Relaxed structures: Sn2Sb2Se5

In Sn2Sb2Se5, every Sb atom was replaced by Sc or Bi. Each began in the structure of Sn2Sb2Se5, and the atoms and the lattice relaxed within its symmetry.

Sn2Sb2Se5 (Cm), relaxed in AM05 (VASP):
{"group": "Cm", "cell": {"a": 13.056, "b": 5.82, "c": 9.242, "beta": 134.66}, "sites": [["Sb", "2a", 0.1132, 0, 0.4186], ["Sb", "2a", 0.4042, 0.5, 0.5919], ["Se", "2a", 0.0049, 0, 0.0041], ["Se", "2a", 0.109, 0.5, 0.4071], ["Se", "2a", 0.1921, 0, 0.7817], ["Se", "2a", 0.3048, 0.5, 0.2174], ["Se", "2a", 0.3888, 0, 0.5859], ["Sn", "2a", 0.2855, 0, 0.1819], ["Sn", "2a", 0.4976, 0, 0.0112]]}

Sn2Sc2Se5 (Cm), relaxed in PBE (GPAW):
{"group": "Cm", "cell": {"a": 12.627, "b": 5.757, "c": 8.987, "beta": 133.01}, "sites": [["Sc", "2a", 0.1066, 0, 0.4138], ["Sc", "2a", 0.4057, 0.5, 0.5992], ["Se", "2a", 0.1214, 0.5, 0.4154], ["Se", "2a", 0.1769, 0, 0.7636], ["Se", "2a", 0.3259, 0.5, 0.2371], ["Se", "2a", 0.382, 0, 0.582], ["Se", "2a", 0.4986, 0.5, 0.0004], ["Sn", "2a", 0.2909, 0, 0.1877], ["Sn", "2a", 0.492, 0, 0.0007]]}

Sn2Sc2Se5 (Cm), relaxed in AM05 (VASP):
{"group": "Cm", "cell": {"a": 12.431, "b": 5.683, "c": 8.853, "beta": 132.94}, "sites": [["Sc", "2a", 0.1063, 0, 0.4122], ["Sc", "2a", 0.4056, 0.5, 0.6004], ["Se", "2a", 0.1194, 0.5, 0.415], ["Se", "2a", 0.1785, 0, 0.7659], ["Se", "2a", 0.3237, 0.5, 0.2348], ["Se", "2a", 0.384, 0, 0.5835], ["Se", "2a", 0.4974, 0.5, 0.0005], ["Sn", "2a", 0.2916, 0, 0.187], ["Sn", "2a", 0.4935, 0, 0.0008]]}

Sn2Bi2Se5 (Cm), relaxed in PBE (GPAW):
{"group": "Cm", "cell": {"a": 13.543, "b": 5.972, "c": 9.553, "beta": 134.6}, "sites": [["Bi", "2a", 0.1815, 0.5, 0.7868], ["Bi", "2a", 0.3079, 0, 0.2152], ["Se", "2a", 0.009, 0, 0.0163], ["Se", "2a", 0.0896, 0.5, 0.3956], ["Se", "2a", 0.2148, 0, 0.8222], ["Se", "2a", 0.3058, 0.5, 0.1924], ["Se", "2a", 0.41, 0, 0.6096], ["Sn", "2a", 0.0925, 0, 0.3777], ["Sn", "2a", 0.4888, 0, 0.9842]]}

Sn2Bi2Se5 (Cm), relaxed in AM05 (VASP):
{"group": "Cm", "cell": {"a": 13.3, "b": 5.89, "c": 9.4, "beta": 134.78}, "sites": [["Bi", "2a", 0.1849, 0.5, 0.7901], ["Bi", "2a", 0.3079, 0, 0.2146], ["Se", "2a", 0.0056, 0, 0.0125], ["Se", "2a", 0.0919, 0.5, 0.3955], ["Se", "2a", 0.211, 0, 0.8168], ["Se", "2a", 0.305, 0.5, 0.1942], ["Se", "2a", 0.4066, 0, 0.6074], ["Sn", "2a", 0.0967, 0, 0.3829], ["Sn", "2a", 0.4905, 0, 0.986]]}
